Relaxed structures: SnBiSbS4

Sheets with different numbers of (0001) layers were taken from layered SnBiSbS4, stacked as in the bulk. Each sheet stands free in vacuum, and its atoms and in-plane lattice relaxed.

SnBiSbS4 (R3m), relaxed in rev-vdW-DF2 (Quantum ESPRESSO):
{"group": "R3m", "cell": {"a": 4.009, "c": 37.842}, "sites": [["Bi", "3a", 0, 0, 0.4279], ["S", "3a", 0, 0, 0.1332], ["S", "3a", 0, 0, 0.287], ["S", "3a", 0, 0, 0.7113], ["S", "3a", 0, 0, 0.8694], ["Sb", "3a", 0, 0, 0.5725], ["Sn", "3a", 0, 0, 0.9988]]}

SnBiSbS4 (R3m), relaxed in LDA (VASP):
{"group": "R3m", "cell": {"a": 3.947, "c": 36.772}, "sites": [["Bi", "3a", 0, 0, 0.5713], ["S", "3a", 0, 0, 0.1322], ["S", "3a", 0, 0, 0.2886], ["S", "3a", 0, 0, 0.7136], ["S", "3a", 0, 0, 0.8647], ["Sb", "3a", 0, 0, 0.4282], ["Sn", "3a", 0, 0, 0.0014]]}

A sheet of SnBiSbS4 (R3m), 1 layer, relaxed in rev-vdW-DF2 (Quantum ESPRESSO):
7
Lattice="3.9959 0 0 -1.9979 3.4605 0 0 0 22.9782" pbc="T T F"
S 0 0 6.477
Sb 1.998 1.154 7.858
S 0 2.307 9.671
Sn 0 0 11.395
S 1.998 1.154 13.131
Bi 0 2.307 15.033
S 0 0 16.494

A sheet of SnBiSbS4 (R3m), 1 layer, relaxed in LDA (VASP):
7
Lattice="3.9352 0 0 -1.9676 3.408 0 0 0 22.9782" pbc="T T F"
S 0 0 6.57
Sb 1.968 1.136 7.932
S 0 2.272 9.702
Sn 0 0 11.388
S 1.968 1.136 13.088
Bi 0 2.272 14.961
S 0 0 16.419

A sheet of SnBiSbS4 (R3m), 2 layers, relaxed in rev-vdW-DF2 (Quantum ESPRESSO):
14
Lattice="4.0005 0 0 -2.0002 3.4645 0 0 0 35.5762" pbc="T T F"
S 0 0 6.449
Sb 2 1.155 7.827
S 0 2.31 9.642
Sn 0 0 11.363
S 2 1.155 13.1
Bi 0 2.31 14.998
S 0 0 16.464
S 2 1.155 19.109
Sb 0 2.31 20.494
S 0 0 22.302
Sn 2 1.155 24.024
S 0 2.31 25.757
Bi 0 0 27.659
S 2 1.155 29.118

A sheet of SnBiSbS4 (R3m), 2 layers, relaxed in LDA (VASP):
14
Lattice="3.9412 0 0 -1.9706 3.4132 0 0 0 35.5762" pbc="T T F"
S 0 0 6.741
Sb 1.971 1.138 8.097
S 0 2.275 9.867
Sn 0 0 11.545
S 1.971 1.138 13.244
Bi 0 2.275 15.109
S 0 0 16.584
S 1.971 1.138 19.003
Sb 0 2.275 20.38
S 0 0 22.144
Sn 1.971 1.138 23.829
S 0 2.275 25.521
Bi 0 0 27.393
S 1.971 1.138 28.847
